Relaxed structures: Zr6CoSe2

One point defect at a time was put into Zr6CoSe2: Se vacancy; Se interstitial; H interstitial. The perfect cell has 27 atoms. Its lattice was held, and the atoms relaxed.

Zr6CoSe2 (P31m), relaxed in PBEsol:
{"group": "P31m", "cell": {"a": 7.418, "c": 3.533}, "sites": [["Co", "1a", 0, 0, 0.9996], ["Se", "2b", "1/3", "2/3", 0.4996], ["Zr", "3c", 0, 0.2459, 0.5002], ["Zr", "3c", 0, 0.5848, 0.0002]]}

A neutral Se vacancy in Zr6CoSe2 (P31m), 27-atom cell, relaxed in PBEsol:
{"group": "R3", "cell": {"a": 12.849, "c": 10.598}, "sites": [["Co", "9b", 0.0011, 0.6649, 0.3333], ["Se", "3a", 0, 0, 0.1619], ["Se", "3a", 0, 0, 0.5053], ["Se", "9b", 0.0007, 0.334, 0.1667], ["Zr", "9b", 0.0568, 0.1937, 0.3333], ["Zr", "9b", 0.0574, 0.1993, 0.6636], ["Zr", "9b", 0.0584, 0.1994, 0.0032], ["Zr", "9b", 0.1633, 0.7469, 0.1672], ["Zr", "9b", 0.1649, 0.7495, 0.8324], ["Zr", "9b", 0.1675, 0.7466, 0.5002]]}

A neutral Se vacancy in Zr6CoSe2 (P31m), 27-atom cell, relaxed in r2SCAN:
{"group": "R3", "cell": {"a": 12.976, "c": 10.739}, "sites": [["Co", "9b", 0.0013, 0.6647, 0.6668], ["Se", "3a", 0, 0, 0.4946], ["Se", "3a", 0, 0, 0.8394], ["Se", "9b", 0.001, 0.334, 0.5], ["Zr", "9b", 0.0569, 0.1938, 0.6666], ["Zr", "9b", 0.0574, 0.1994, 0.9976], ["Zr", "9b", 0.0585, 0.1992, 0.3357], ["Zr", "9b", 0.1625, 0.7466, 0.5002], ["Zr", "9b", 0.164, 0.749, 0.1658], ["Zr", "9b", 0.1653, 0.7463, 0.8337]]}

A neutral Se interstitial in Zr6CoSe2 (P31m), 27-atom cell, relaxed in PBEsol (doubtful: a reported test of magnetic order or of stability may not show what is said of it):
28
Lattice="3.7091 6.4243 -3.5327 3.7091 -6.4243 -3.5327 -7.4181 0 -3.5327" pbc="T T T"
Zr -1.535 -2.635 -7.09
Se 0.038 -0.081 -7.087
Zr 2.947 0.02 -7.087
Zr -1.82 2.45 -7.113
Co 0.536 2.215 -6.966
Zr -2.764 -4.952 -5.645
Zr 5.545 -0.083 -5.433
Zr -2.785 4.736 -5.425
Se -0.024 -4.336 -5.324
Se -3.697 -2.237 -5.278
Se 3.69 -2.188 -5.305
Se 3.643 2.046 -5.335
Se -3.76 2.078 -5.277
Se -0.034 4.164 -5.34
Zr 0.95 -1.654 -5.222
Zr -1.837 -0.048 -5.202
Zr 0.975 1.4 -4.874
Zr 2.124 -3.851 -3.564
Zr -1.403 -2.663 -3.565
Zr -4.322 -0.076 -3.567
Zr 3.155 -0.101 -3.479
Zr -1.614 2.622 -3.502
Zr 2.119 3.735 -3.527
Co -0.014 -0.164 -3.346
Zr -1.936 -0.082 -1.762
Zr 0.964 -1.732 -1.729
Zr 0.906 1.549 -1.739
Co -0.046 -0.132 -0.159

A neutral H interstitial in Zr6CoSe2 (P31m), 27-atom cell, relaxed in PBEsol:
28
Lattice="3.7091 6.4243 -3.5327 3.7091 -6.4243 -3.5327 -7.4181 0 -3.5327" pbc="T T T"
Zr -1.497 -2.675 -7.134
Co 0.03 0 -7.123
Zr 3.124 0 -7.127
Zr -1.497 2.675 -7.134
Zr -2.756 -4.852 -5.36
Se 0.039 -4.281 -5.358
Se -3.651 -2.177 -5.363
Se 3.738 -2.137 -5.363
Zr 0.94 -1.576 -5.364
H -5.283 0 -5.362
Zr -1.806 0 -5.362
Zr 5.634 0 -5.373
Zr 0.94 1.576 -5.364
Se 3.738 2.137 -5.363
Se -3.651 2.177 -5.363
Se 0.039 4.281 -5.358
Zr -2.756 4.852 -5.36
Zr 2.208 -3.746 -3.594
Zr -1.498 -2.678 -3.594
Zr -4.296 0 -3.572
Co 0.005 0 -3.606
Zr 3.12 0 -3.623
Zr -1.498 2.678 -3.594
Zr 2.208 3.746 -3.594
Zr 0.927 -1.605 -1.832
Zr -1.786 0 -1.82
Zr 0.927 1.605 -1.832
Co 0.018 0 -0.055

A neutral H interstitial in Zr6CoSe2 (P31m), 27-atom cell, relaxed in r2SCAN:
28
Lattice="3.7459 6.4881 -3.5797 3.7459 -6.4881 -3.5797 -7.4918 0 -3.5797" pbc="T T T"
Zr -1.791 0 -9.022
Zr -1.511 -2.702 -7.231
Co 0.031 0 -7.218
Zr 3.153 0 -7.219
Zr -1.511 2.702 -7.231
Zr -2.789 -4.911 -5.431
Se 0.039 -4.324 -5.43
Se -3.682 -2.203 -5.435
Se 3.776 -2.159 -5.434
Zr 0.943 -1.582 -5.434
H -5.326 0 -5.434
Zr -1.814 0 -5.434
Zr 0.943 1.582 -5.434
Se -3.682 2.203 -5.435
Se 3.776 2.159 -5.434
Se 0.039 4.324 -5.43
Zr -2.789 4.911 -5.431
Co 0.001 0 -3.656
Zr 3.148 0 -3.67
Zr 2.23 -3.783 -3.64
Zr -1.512 -2.704 -3.64
Zr -4.34 0 -3.621
Zr -1.512 2.704 -3.64
Zr 2.23 3.783 -3.64
Zr 0.93 -1.609 -1.856
Zr 0.93 1.609 -1.856
Zr -1.793 0 -1.845
Co 0.014 0 -0.055
